Relaxed structures: Sc4In3N7

In Sc4In3N7, every In atom was replaced by Ga or Y. Each began in the structure of Sc4In3N7, and the atoms and the lattice relaxed within its symmetry.

Sc4In3N7 (Immm), relaxed in PBEsol:
{"group": "Immm", "cell": {"a": 3.231, "b": 4.553, "c": 22.376}, "sites": [["In", "2a", 0, 0, 0], ["In", "4i", 0, 0, 0.2874], ["N", "2d", 0, 0.5, 0], ["N", "4j", 0, 0.5, 0.1379], ["N", "4j", 0, 0.5, 0.287], ["N", "4j", 0, 0.5, 0.4247], ["Sc", "4i", 0, 0, 0.1422], ["Sc", "4i", 0, 0, 0.4287]]}

Sc4Ga3N7 (Immm), relaxed in PBEsol:
{"group": "Immm", "cell": {"a": 3.091, "b": 4.443, "c": 21.302}, "sites": [["Ga", "2a", 0, 0, 0], ["Ga", "4i", 0, 0, 0.2854], ["N", "2d", 0, 0.5, 0], ["N", "4j", 0, 0.5, 0.1452], ["N", "4j", 0, 0.5, 0.2813], ["N", "4j", 0, 0.5, 0.4291], ["Sc", "4i", 0, 0, 0.1462], ["Sc", "4i", 0, 0, 0.4284]]}

Sc4Y3N7 (Immm), relaxed in PBEsol:
{"group": "Immm", "cell": {"a": 3.271, "b": 4.667, "c": 22.979}, "sites": [["N", "2d", 0, 0.5, 0], ["N", "4j", 0, 0.5, 0.1377], ["N", "4j", 0, 0.5, 0.2894], ["N", "4j", 0, 0.5, 0.4256], ["Sc", "4i", 0, 0, 0.1404], ["Sc", "4i", 0, 0, 0.4287], ["Y", "2a", 0, 0, 0], ["Y", "4i", 0, 0, 0.2879]]}

Sc4Ga3N7 (Immm), held on the lattice of Sc4In3N7, relaxed in r2SCAN:
{"group": "Immm", "cell": {"a": 3.243, "b": 4.574, "c": 22.495}, "sites": [["Ga", "2a", 0, 0, 0], ["Ga", "4i", 0, 0, 0.2846], ["N", "2d", 0, 0.5, 0], ["N", "4j", 0, 0.5, 0.1453], ["N", "4j", 0, 0.5, 0.2813], ["N", "4j", 0, 0.5, 0.4289], ["Sc", "4i", 0, 0, 0.1464], ["Sc", "4i", 0, 0, 0.4289]]}

Sc4Ga3N7 (Immm), held on the lattice of Sc4In3N7, relaxed in PBEsol:
{"group": "Immm", "cell": {"a": 3.231, "b": 4.553, "c": 22.376}, "sites": [["Ga", "2a", 0, 0, 0], ["Ga", "4i", 0, 0, 0.2848], ["N", "2d", 0, 0.5, 0], ["N", "4j", 0, 0.5, 0.1445], ["N", "4j", 0, 0.5, 0.2814], ["N", "4j", 0, 0.5, 0.4283], ["Sc", "4i", 0, 0, 0.1461], ["Sc", "4i", 0, 0, 0.4287]]}
